Relaxed structures: Mg6SnPbO2

In Mg6SnPbO2, one O atom in 6 was replaced by B or S. All runs used one cell of 30 atoms, in which the atoms and the lattice relaxed.

Mg6SnPbO2 (I4/mmm), relaxed in PBE (VASP):
{"group": "I4/mmm", "cell": {"a": 6.224, "c": 8.82}, "sites": [["Mg", "4c", 0, 0.5, 0], ["Mg", "8f", 0.25, 0.25, 0.25], ["O", "4d", 0, 0.5, 0.25], ["Pb", "2b", 0, 0, 0.5], ["Sn", "2a", 0, 0, 0]]}

B substituting for O in Mg6SnPbO2 (I4/mmm), 1 in 6, relaxed in PBE (VASP):
{"group": "I-4m2", "cell": {"a": 6.313, "c": 26.575}, "sites": [["B", "2d", 0, 0.5, 0.75], ["Mg", "4f", 0, 0.5, 0.0016], ["Mg", "4f", 0, 0.5, 0.1641], ["Mg", "4f", 0, 0.5, 0.6628], ["Mg", "8h", 0.2447, 0.2553, 0.25], ["Mg", "16j", 0.248, 0.2517, 0.5815], ["O", "2c", 0, 0.5, 0.25], ["O", "4f", 0, 0.5, 0.0823], ["O", "4f", 0, 0.5, 0.5773], ["Pb", "2b", 0, 0, 0.5], ["Pb", "4e", 0, 0, 0.1643], ["Sn", "2a", 0, 0, 0], ["Sn", "4e", 0, 0, 0.3361]]}

S substituting for O in Mg6SnPbO2 (I4/mmm), 1 in 6, relaxed in PBE (VASP):
{"group": "I-4m2", "cell": {"a": 6.347, "c": 26.845}, "sites": [["Mg", "4f", 0, 0.5, 0.0011], ["Mg", "4f", 0, 0.5, 0.1614], ["Mg", "4f", 0, 0.5, 0.6558], ["Mg", "8h", 0.2294, 0.2706, 0.25], ["Mg", "16j", 0.2499, 0.25, 0.9193], ["O", "2c", 0, 0.5, 0.25], ["O", "4f", 0, 0.5, 0.082], ["O", "4f", 0, 0.5, 0.5772], ["Pb", "2b", 0, 0, 0.5], ["Pb", "4e", 0, 0, 0.1639], ["S", "2d", 0, 0.5, 0.75], ["Sn", "2a", 0, 0, 0], ["Sn", "4e", 0, 0, 0.3361]]}
